Computed properties of SrGeV2O8 (P-3)

The starting structure is a calculated one from the Alexandria database (agm004876254).

VASP relaxed the cell in r2SCAN, with PBE PAW potentials (O, V_sv, Ge_d, Sr_sv), a 520 eV cutoff, Gaussian smearing of 0.02 eV. That geometry also served for the hybrid HSE06 (VASP). A copy was also relaxed with PBEsol (VASP) and the machine-learned potential PET-MAD-S 1.6+D3(BJ).

Computing times, on virtual CPUs of a shared AMD EPYC server
Method | k-points | One run
r2SCAN (VASP) | 6×6×4 | not given
r2SCAN (GPAW) | 6×6×4 | 10 min on 6 CPUs
PBEsol (VASP) | 6×6×4 | not given
MVS (VASP) | 6×6×4 | not given
HSEsol (VASP) | 3×3×2 | not given
HSE06 (VASP) | 3×3×2 | not given
HSE06+BSE (VASP) | 5×5×4 | not given
PET-MAD-S 1.6+D3(BJ) | n/a | under 1 s on 1 CPU
One run is the wall time to compute the 12-atom cell from scratch, at fixed geometry with those k-points, plus any analysis of its bands, orbitals and charges, which differs between methods. The time of a method with +BSE in its name includes its semilocal bands and screening, but not the run whose gap it borrows.

Property | Method and value
Band gap (eV) | r2SCAN gives 3.55, HSE06 gives 4.75, PBEsol gives 3.22
Formation energy (eV/atom) | r2SCAN gives −2.583, PBEsol gives −2.432
Volume per atom (Å³) | r2SCAN gives 13.60, PBEsol gives 13.72, PET-MAD-S 1.6+D3(BJ) gives 13.32
Bulk modulus (GPa) | PET-MAD-S 1.6+D3(BJ) gives 35
Harmonic-mean electron mass (m_e) | r2SCAN gives 2.856

In r2SCAN the gap is indirect; the valence edge is mainly O p; the conduction edge is mainly V d. mBJ in the program VASP has no result, as it failed a test of convergence. Excitons were added by the Bethe-Salpeter equation (HSE06+BSE, in VASP), on r2SCAN bands moved rigidly to the gap of HSE06. In tests, such excitons' binding energies lay 10 to 90% above those of published calculations. The ions are held still. In a polar crystal their screening weakens the real binding, at times severalfold if it is well under 1 eV. The equation's k-mesh and limited bands can put its refractive index 5% off, or 10% near the absorption edge. HSE06's gap is often 1 to 3 eV too narrow in a wide-gap crystal, and about 1 eV in a thin film, which puts the excitons too low by as much, and an index up to 15% too high. In HSE06+BSE, the lowest direct exciton's binding energy is 1.87 eV, the lowest bright exciton's energy is 3.53 eV and the mean refractive index at 589 nm is 2.00. The binding energy counts from the smallest direct gap, and that exciton is dark or weak.

At 0 K, PET-MAD-S 1.6+D3(BJ) finds no imaginary vibration in a supercell of 48 atoms.

data_SrGeV2O8
_symmetry_space_group_name_H-M 'P-3'
_symmetry_Int_Tables_number 147
_cell_length_a 5.259
_cell_length_b 5.259
_cell_length_c 6.815
_cell_angle_alpha 90
_cell_angle_beta 90
_cell_angle_gamma 120
loop_
_atom_site_label
_atom_site_fract_x
_atom_site_fract_y
_atom_site_fract_z
O1 0.3333 0.6667 0.0192
O2 0.079 0.3123 0.3317
V1 0.3333 0.6667 0.2613
Ge1 0 0 0.5
Sr1 0 0 0